Relaxed structures: MoRuCo

Biaxial strain was applied to MoRuCo in the (001) plane. Positive strain is tensile. Indices refer to the conventional cell of the ordered crystal (Amm2). The atoms and the rest of the lattice relaxed, so that the only stress is the imposed one.

MoRuCo (Amm2), relaxed in PBEsol (VASP):
{"group": "Amm2", "cell": {"a": 4.202, "b": 2.658, "c": 13.774}, "sites": [["Co", "2a", 0, 0, 0.4474], ["Co", "2b", 0.5, 0, 0.555], ["Mo", "2b", 0.5, 0, 0.2144], ["Mo", "2b", 0.5, 0, 0.8976], ["Ru", "2a", 0, 0, 0.1033], ["Ru", "2a", 0, 0, 0.7823]]}

MoRuCo (Amm2), -1% biaxial strain in the (001) plane, relaxed in r2SCAN (VASP):
{"group": "Amm2", "cell": {"a": 4.182, "b": 2.643, "c": 13.985}, "sites": [["Co", "2a", 0, 0, 0.4486], ["Co", "2b", 0.5, 0, 0.5542], ["Mo", "2b", 0.5, 0, 0.2136], ["Mo", "2b", 0.5, 0, 0.8974], ["Ru", "2a", 0, 0, 0.103], ["Ru", "2a", 0, 0, 0.7833]]}

MoRuCo (Amm2), -1% biaxial strain in the (001) plane, relaxed in PBEsol (VASP):
{"group": "Amm2", "cell": {"a": 4.16, "b": 2.632, "c": 13.886}, "sites": [["Co", "2a", 0, 0, 0.448], ["Co", "2b", 0.5, 0, 0.5546], ["Mo", "2b", 0.5, 0, 0.214], ["Mo", "2b", 0.5, 0, 0.8974], ["Ru", "2a", 0, 0, 0.1032], ["Ru", "2a", 0, 0, 0.7828]]}

MoRuCo (Amm2), -0.5% biaxial strain in the (001) plane, relaxed in r2SCAN (VASP):
{"group": "Amm2", "cell": {"a": 4.203, "b": 2.657, "c": 13.927}, "sites": [["Co", "2a", 0, 0, 0.4483], ["Co", "2b", 0.5, 0, 0.5543], ["Mo", "2b", 0.5, 0, 0.2137], ["Mo", "2b", 0.5, 0, 0.8974], ["Ru", "2a", 0, 0, 0.1031], ["Ru", "2a", 0, 0, 0.7831]]}

MoRuCo (Amm2), -0.5% biaxial strain in the (001) plane, relaxed in PBEsol (VASP):
{"group": "Amm2", "cell": {"a": 4.181, "b": 2.645, "c": 13.829}, "sites": [["Co", "2a", 0, 0, 0.4477], ["Co", "2b", 0.5, 0, 0.5548], ["Mo", "2b", 0.5, 0, 0.2142], ["Mo", "2b", 0.5, 0, 0.8975], ["Ru", "2a", 0, 0, 0.1032], ["Ru", "2a", 0, 0, 0.7825]]}

MoRuCo (Amm2), +0.5% biaxial strain in the (001) plane, relaxed in r2SCAN (VASP):
{"group": "Amm2", "cell": {"a": 4.245, "b": 2.683, "c": 13.815}, "sites": [["Co", "2a", 0, 0, 0.5523], ["Co", "2b", 0.5, 0, 0.4454], ["Mo", "2b", 0.5, 0, 0.1024], ["Mo", "2b", 0.5, 0, 0.7859], ["Ru", "2a", 0, 0, 0.2174], ["Ru", "2a", 0, 0, 0.8967]]}

MoRuCo (Amm2), +0.5% biaxial strain in the (001) plane, relaxed in PBEsol (VASP):
{"group": "Amm2", "cell": {"a": 4.223, "b": 2.672, "c": 13.719}, "sites": [["Co", "2a", 0, 0, 0.4471], ["Co", "2b", 0.5, 0, 0.5551], ["Mo", "2b", 0.5, 0, 0.2146], ["Mo", "2b", 0.5, 0, 0.8977], ["Ru", "2a", 0, 0, 0.1034], ["Ru", "2a", 0, 0, 0.7821]]}

MoRuCo (Amm2), +1% biaxial strain in the (001) plane, relaxed in r2SCAN (VASP):
{"group": "Amm2", "cell": {"a": 4.266, "b": 2.697, "c": 13.76}, "sites": [["Co", "2a", 0, 0, 0.4475], ["Co", "2b", 0.5, 0, 0.5548], ["Mo", "2b", 0.5, 0, 0.2143], ["Mo", "2b", 0.5, 0, 0.8977], ["Ru", "2a", 0, 0, 0.1034], ["Ru", "2a", 0, 0, 0.7824]]}

MoRuCo (Amm2), +1% biaxial strain in the (001) plane, relaxed in PBEsol (VASP):
{"group": "Amm2", "cell": {"a": 4.244, "b": 2.685, "c": 13.665}, "sites": [["Co", "2a", 0, 0, 0.5532], ["Co", "2b", 0.5, 0, 0.4447], ["Mo", "2b", 0.5, 0, 0.1021], ["Mo", "2b", 0.5, 0, 0.7852], ["Ru", "2a", 0, 0, 0.2182], ["Ru", "2a", 0, 0, 0.8965]]}

MoRuCo (Amm2), +1% biaxial strain in the (001) plane, other dimensions held, relaxed in r2SCAN (VASP):
{"group": "Amm2", "cell": {"a": 4.266, "b": 2.697, "c": 13.871}, "sites": [["Co", "2a", 0, 0, 0.4478], ["Co", "2b", 0.5, 0, 0.5547], ["Mo", "2b", 0.5, 0, 0.2141], ["Mo", "2b", 0.5, 0, 0.8975], ["Ru", "2a", 0, 0, 0.1034], ["Ru", "2a", 0, 0, 0.7826]]}

MoRuCo (Amm2), +1% biaxial strain in the (001) plane, other dimensions held, relaxed in PBEsol (VASP):
{"group": "Amm2", "cell": {"a": 4.244, "b": 2.685, "c": 13.774}, "sites": [["Co", "2a", 0, 0, 0.5529], ["Co", "2b", 0.5, 0, 0.4448], ["Mo", "2b", 0.5, 0, 0.1024], ["Mo", "2b", 0.5, 0, 0.7855], ["Ru", "2a", 0, 0, 0.218], ["Ru", "2a", 0, 0, 0.8965]]}
